Relaxed structures: InGa4Al

Films of InGa4Al were cut with (010), (100) or (110) faces. Each has the bulk's composition, and bare surfaces. Indices refer to the conventional cell of the ordered crystal (C2/m). The in-plane lattice was held at the bulk's, and all atoms relaxed.

The (010) surface of InGa4Al (C2/m), 9.6 Å film, relaxed in PBEsol:
24
Lattice="7.1624 -0.001 0 -1.1194 6.7714 0 0 0 20.2106" pbc="T T F"
Ga 1.524 1.208 5.983
Ga 4.518 5.563 5.983
Al 3.021 3.385 6.367
In -0.56 3.386 6.571
Ga 4.459 1.106 6.978
Ga 1.584 5.664 6.978
In 0 0 8.23
Ga 2.012 2.156 8.574
Ga 4.031 4.615 8.574
Ga 5.466 2.378 9.327
Ga 0.577 4.393 9.327
Al 3.581 0 9.442
Al 3.021 3.385 10.768
Ga 1.137 1.007 10.884
Ga 4.906 5.763 10.884
Ga 4.591 1.229 11.637
Ga 1.452 5.541 11.637
In -0.56 3.386 11.981
Ga 2.144 2.278 13.233
Ga 3.899 4.492 13.233
In 0 0 13.64
Al 3.581 0 13.843
Ga 5.078 2.177 14.228
Ga 0.965 4.594 14.228

The (100) surface of InGa4Al (C2/m), 10.2 Å film, relaxed in PBEsol:
18
Lattice="7.1624 0 0 0 4.8065 0 0 0 22.1552" pbc="T T F"
Ga 4.68 0 6.666
Ga 0.831 0 6.938
In 6.289 2.403 6.86
Ga 2.906 0 8.648
Ga 1.409 2.403 8.813
Ga 6.189 0 8.992
Al 4.183 2.403 9.031
Ga 6.424 2.403 10.621
In 1.118 0 11.078
Al 4.7 0 11.078
Ga 2.975 2.403 11.534
Al 5.216 2.403 13.124
Ga 3.21 0 13.163
Ga 0.828 2.403 13.342
Ga 6.494 0 13.507
Ga 1.406 0 15.217
In 3.11 2.403 15.295
Ga 4.72 0 15.489

The (110) surface of InGa4Al (C2/m), 11.8 Å film, relaxed in PBEsol:
18
Lattice="7.1624 -0.0008 0 -0.5597 4.1519 0 0 0 23.5155" pbc="T T F"
Ga 1.287 0.705 6.492
Ga 3.913 1.07 6.586
In 6.297 2.496 7.185
Al 2.36 2.94 7.925
Ga 1.053 0.537 9.147
Ga 4.433 1.025 9.161
Ga 5.552 3.303 10.248
Ga 2.442 3.265 10.562
In 0.559 1.413 11.758
Al 4.14 1.412 11.758
Ga 5.279 3.711 12.953
Ga 2.169 3.674 13.268
Ga 3.848 1.8 14.354
Ga 0.065 2.288 14.369
Al 5.361 4.037 15.59
In 1.983 0.329 16.331
Ga 4.367 1.755 16.929
Ga -0.169 2.12 17.023
